Orthorhombic W2NbVTe8 from first principles

This crystal was built from MoVTe4 (P-6m2) by replacing Mo by W, then replacing 50% of the V by Nb in an ordered pattern.

Method
r2SCAN+rVV10: meta-GGA DFT (our DFT code), gave the structure
rVV10: plane-wave DFT (our DFT code), relaxed for itself

Computing times, on virtual CPUs of a shared AMD EPYC server
Method | k-points | One run
r2SCAN+rVV10 (our DFT code) | 9×9×9 | 7.4 min on 16 CPUs
r2SCAN+rVV10 (VASP) | 9×9×9 | not given
rVV10 (our DFT code) | 9×9×9 | 4.7 min on 16 CPUs
r2SCAN (our DFT code) | 9×9×9 | 6.3 min on 8 CPUs
HSE06 (our DFT code) | 5×5×5 | 5.5 min on 16 CPUs
PBEsol+DMFT (w2dynamics) | 10×10×10 | not given
One run is the wall time to compute the 12-atom cell from scratch, at fixed geometry with those k-points, plus any analysis of its bands, orbitals and charges, which differs between methods. DMFT's k-points and times are for primitive cells, which can have fewer atoms, and one run covers its bands and all the iterations of its loop.

r2SCAN+rVV10 tends to overstate a metal's moments. The density of states is a broadened average over interpolated bands, and can be 20% or more from the value at the Fermi level itself. The spins were started parallel, and another order may lie lower.

Structure
{"space_group": "Imm2 (No. 44)", "abc_angstrom": [3.6, 28.285, 6.221], "angles": [90, 90, 90], "sites": [["Nb", "2a", 0, 0, 0.0007], ["V", "2b", 0.5, 0, 0.4977], ["W", "4d", 0, 0.2501, 0.6671], ["Te", "4d", 0, 0.1871, 0.0004], ["Te", "4d", 0, 0.3128, 0.001], ["Te", "4d", 0, 0.0629, 0.6598], ["Te", "4d", 0, 0.4352, 0.6725]]}

Properties
Method | Formation energy (eV/atom) | Spin moment per atom (μB) | Volume per atom (Å³) | Density of states within 0.4 eV of E_F (states/eV per atom)
r2SCAN+rVV10 | −0.274 | 0.16 | 26.39 | 0.23
rVV10 | −0.129 | 0.15 | 27.11 | 0.39

It has no band gap in r2SCAN+rVV10, and the states at the Fermi level are mainly Te p, Nb d and W d. Dynamical mean-field theory (PBEsol+DMFT in w2dynamics; U = 3 eV and J = 0.48 eV on Nb d; U = 4.9 eV and J = 0.64 eV on V d; a static U of 2 eV on Te p) describes the paramagnet at 600 K. Such results depend on U and J, and some true Mott insulators stay metals. The paramagnet is a metal whose quasiparticles are damped, so its mass enhancement is rough. It has a mass enhancement of 1.8 and unscreened d moments of up to 1.2 μB.

Stability
Its r2SCAN+rVV10 energy of mixing from WVTe4 and WNbTe4 in the P-6m2 structure is −4 meV/atom.